Relaxed structures: CCl3F3Si

Hydrostatic pressure was applied to CCl3F3Si. The atoms and the lattice relaxed at each pressure.

CCl3F3Si (C2/m), relaxed in HSE06+D3 (VASP):
{"group": "C2/m", "cell": {"a": 11.885, "b": 9.379, "c": 6.328, "beta": 92.57}, "sites": [["C", "4i", 0.1485, 0.5, 0.2463], ["Cl", "4i", 0.1743, 0, 0.3616], ["Cl", "8j", 0.1262, 0.1769, 0.8017], ["F", "4i", 0.1295, 0.5, 0.034], ["F", "8j", 0.0966, 0.3842, 0.3221], ["Si", "4i", 0.1923, 0, 0.6788]]}

CCl3F3Si (C2/m), relaxed in rVV10 (our DFT code):
{"group": "C2/m", "cell": {"a": 11.648, "b": 9.134, "c": 6.072, "beta": 92.85}, "sites": [["C", "4i", 0.1467, 0.5, 0.2484], ["Cl", "4i", 0.1672, 0, 0.3423], ["Cl", "8j", 0.1231, 0.1844, 0.8089], ["F", "4i", 0.1254, 0.5, 0.0237], ["F", "8j", 0.0935, 0.3793, 0.3295], ["Si", "4i", 0.1895, 0, 0.6771]]}

CCl3F3Si (C2/m), relaxed in BEEF-vdW (VASP):
{"group": "C2/m", "cell": {"a": 11.843, "b": 9.396, "c": 6.346, "beta": 91.56}, "sites": [["C", "4i", 0.147, 0.5, 0.2503], ["Cl", "4i", 0.1756, 0, 0.3601], ["Cl", "8j", 0.1255, 0.1781, 0.8037], ["F", "4i", 0.1278, 0.5, 0.0352], ["F", "8j", 0.0935, 0.3825, 0.3282], ["Si", "4i", 0.1926, 0, 0.6786]]}

CCl3F3Si (C2/m), relaxed in r2SCAN+rVV10 (our DFT code):
{"group": "C2/m", "cell": {"a": 11.588, "b": 9.192, "c": 6.052, "beta": 93.98}, "sites": [["C", "4i", 0.1459, 0.5, 0.2398], ["Cl", "4i", 0.1703, 0, 0.3444], ["Cl", "8j", 0.1242, 0.1816, 0.805], ["F", "4i", 0.1255, 0.5, 0.017], ["F", "8j", 0.0929, 0.3819, 0.3173], ["Si", "4i", 0.1908, 0, 0.6778]]}

CCl3F3Si (C2/m), relaxed in optB88-vdW (SIESTA):
{"group": "C2/m", "cell": {"a": 11.484, "b": 9.009, "c": 5.969, "beta": 93.17}, "sites": [["C", "4i", 0.1452, 0.5, 0.251], ["Cl", "4i", 0.1664, 0, 0.3273], ["Cl", "8j", 0.1224, 0.1898, 0.8081], ["F", "4i", 0.1233, 0.5, 0.0196], ["F", "8j", 0.0906, 0.3765, 0.3331], ["Si", "4i", 0.1888, 0, 0.6718]]}

CCl3F3Si (C2/m), at 1.5 GPa, relaxed in HSE06+D3 (VASP) (doubtful: two programs disagree under rVV10):
{"group": "C2/m", "cell": {"a": 11.436, "b": 8.931, "c": 5.967, "beta": 92.25}, "sites": [["C", "4i", 0.1458, 0.5, 0.2532], ["Cl", "4i", 0.1673, 0, 0.3404], ["Cl", "8j", 0.1231, 0.1856, 0.8084], ["F", "4i", 0.1245, 0.5, 0.0286], ["F", "8j", 0.0925, 0.3785, 0.3353], ["Si", "4i", 0.1892, 0, 0.675]]}

CCl3F3Si (C2/m), at 1.5 GPa, relaxed in rVV10 (our DFT code) (doubtful: two programs disagree under rVV10):
{"group": "C2/m", "cell": {"a": 11.343, "b": 8.832, "c": 5.85, "beta": 92.6}, "sites": [["C", "4i", 0.1452, 0.5, 0.2529], ["Cl", "4i", 0.1628, 0, 0.3285], ["Cl", "8j", 0.1214, 0.1908, 0.8126], ["F", "4i", 0.1224, 0.5, 0.02], ["F", "8j", 0.091, 0.3753, 0.338], ["Si", "4i", 0.1873, 0, 0.6743]]}

CCl3F3Si (C2/m), at 1.5 GPa, relaxed in r2SCAN+D3(BJ) (our DFT code) (doubtful: two programs disagree under rVV10):
{"group": "C2/m", "cell": {"a": 11.311, "b": 8.882, "c": 5.857, "beta": 92.97}, "sites": [["C", "4i", 0.145, 0.5, 0.2489], ["Cl", "4i", 0.1651, 0, 0.333], ["Cl", "8j", 0.1224, 0.1878, 0.8104], ["F", "4i", 0.1231, 0.5, 0.0196], ["F", "8j", 0.0913, 0.3779, 0.3315], ["Si", "4i", 0.1882, 0, 0.6754]]}

CCl3F3Si (C2/m), at 1.5 GPa, relaxed in r2SCAN+rVV10 (our DFT code):
{"group": "C2/m", "cell": {"a": 11.261, "b": 8.854, "c": 5.817, "beta": 93.19}, "sites": [["C", "4i", 0.1443, 0.5, 0.2476], ["Cl", "4i", 0.1649, 0, 0.33], ["Cl", "8j", 0.1223, 0.1886, 0.8103], ["F", "4i", 0.1224, 0.5, 0.0165], ["F", "8j", 0.0903, 0.3775, 0.3304], ["Si", "4i", 0.1882, 0, 0.675]]}

CCl3F3Si (C2/m), at 3 GPa, relaxed in HSE06+D3 (VASP):
{"group": "C2/m", "cell": {"a": 11.209, "b": 8.753, "c": 5.782, "beta": 92.66}, "sites": [["C", "4i", 0.1447, 0.5, 0.2517], ["Cl", "4i", 0.1645, 0, 0.3286], ["Cl", "8j", 0.1216, 0.1894, 0.8098], ["F", "4i", 0.1229, 0.5, 0.0197], ["F", "8j", 0.0904, 0.3762, 0.3356], ["Si", "4i", 0.1875, 0, 0.673]]}

CCl3F3Si (C2/m), at 3 GPa, relaxed in rVV10 (our DFT code):
{"group": "C2/m", "cell": {"a": 11.16, "b": 8.669, "c": 5.727, "beta": 92.55}, "sites": [["C", "4i", 0.1447, 0.5, 0.2547], ["Cl", "4i", 0.1601, 0, 0.3211], ["Cl", "8j", 0.1207, 0.1944, 0.8149], ["F", "4i", 0.1211, 0.5, 0.0168], ["F", "8j", 0.0899, 0.3731, 0.3419], ["Si", "4i", 0.1857, 0, 0.6731]]}

CCl3F3Si (C2/m), at 3 GPa, relaxed in r2SCAN+D3(BJ) (our DFT code):
{"group": "C2/m", "cell": {"a": 11.114, "b": 8.703, "c": 5.718, "beta": 92.91}, "sites": [["C", "4i", 0.1442, 0.5, 0.2506], ["Cl", "4i", 0.1624, 0, 0.3244], ["Cl", "8j", 0.1214, 0.1918, 0.8125], ["F", "4i", 0.1215, 0.5, 0.0159], ["F", "8j", 0.0897, 0.3755, 0.3356], ["Si", "4i", 0.1868, 0, 0.6738]]}

CCl3F3Si (C2/m), at 3 GPa, relaxed in r2SCAN+rVV10 (our DFT code):
{"group": "C2/m", "cell": {"a": 11.076, "b": 8.684, "c": 5.69, "beta": 93.02}, "sites": [["C", "4i", 0.1437, 0.5, 0.25], ["Cl", "4i", 0.162, 0, 0.3224], ["Cl", "8j", 0.1214, 0.1925, 0.8127], ["F", "4i", 0.121, 0.5, 0.0138], ["F", "8j", 0.0891, 0.3752, 0.3351], ["Si", "4i", 0.1866, 0, 0.6737]]}

CCl3F3Si (C2/m), at 6 GPa, relaxed in HSE06+D3 (VASP):
{"group": "C2/m", "cell": {"a": 10.929, "b": 8.519, "c": 5.578, "beta": 92.74}, "sites": [["C", "4i", 0.1442, 0.5, 0.2536], ["Cl", "4i", 0.1596, 0, 0.3167], ["Cl", "8j", 0.1205, 0.1948, 0.8138], ["F", "4i", 0.1208, 0.5, 0.0134], ["F", "8j", 0.0892, 0.373, 0.3411], ["Si", "4i", 0.1848, 0, 0.6716]]}

CCl3F3Si (C2/m), at 6 GPa, relaxed in rVV10 (our DFT code):
{"group": "C2/m", "cell": {"a": 10.9, "b": 8.472, "c": 5.568, "beta": 92.53}, "sites": [["C", "4i", 0.1444, 0.5, 0.2563], ["Cl", "4i", 0.1564, 0, 0.3118], ["Cl", "8j", 0.1201, 0.1991, 0.8177], ["F", "4i", 0.1198, 0.5, 0.0119], ["F", "8j", 0.0888, 0.3703, 0.3461], ["Si", "4i", 0.1833, 0, 0.6717]]}

CCl3F3Si (C2/m), at 6 GPa, relaxed in r2SCAN+D3(BJ) (our DFT code):
{"group": "C2/m", "cell": {"a": 10.849, "b": 8.486, "c": 5.549, "beta": 92.74}, "sites": [["C", "4i", 0.1437, 0.5, 0.2531], ["Cl", "4i", 0.1582, 0, 0.3146], ["Cl", "8j", 0.1207, 0.1969, 0.816], ["F", "4i", 0.12, 0.5, 0.0116], ["F", "8j", 0.0884, 0.3725, 0.3412], ["Si", "4i", 0.1843, 0, 0.6725]]}

CCl3F3Si (C2/m), at 6 GPa, relaxed in BEEF-vdW (VASP):
{"group": "C2/m", "cell": {"a": 11.084, "b": 8.653, "c": 5.669, "beta": 92.83}, "sites": [["C", "4i", 0.1456, 0.5, 0.2537], ["Cl", "4i", 0.1607, 0, 0.3199], ["Cl", "8j", 0.1207, 0.193, 0.8126], ["F", "4i", 0.1214, 0.5, 0.0134], ["F", "8j", 0.0903, 0.3729, 0.3414], ["Si", "4i", 0.1849, 0, 0.6719]]}

CCl3F3Si (C2/m), at 6 GPa, relaxed in r2SCAN+rVV10 (our DFT code):
{"group": "C2/m", "cell": {"a": 10.819, "b": 8.476, "c": 5.531, "beta": 92.82}, "sites": [["C", "4i", 0.1435, 0.5, 0.2527], ["Cl", "4i", 0.1577, 0, 0.3133], ["Cl", "8j", 0.1208, 0.1975, 0.8162], ["F", "4i", 0.1196, 0.5, 0.0101], ["F", "8j", 0.088, 0.3723, 0.3409], ["Si", "4i", 0.1841, 0, 0.6725]]}

CCl3F3Si (C2/m), at 6 GPa, relaxed in optB88-vdW (SIESTA):
{"group": "C2/m", "cell": {"a": 10.839, "b": 8.485, "c": 5.564, "beta": 92.84}, "sites": [["C", "4i", 0.1445, 0.5, 0.2567], ["Cl", "4i", 0.1544, 0, 0.3064], ["Cl", "8j", 0.1208, 0.2022, 0.8189], ["F", "4i", 0.1192, 0.5, 0.0092], ["F", "8j", 0.0882, 0.3694, 0.3467], ["Si", "4i", 0.182, 0, 0.6705]]}
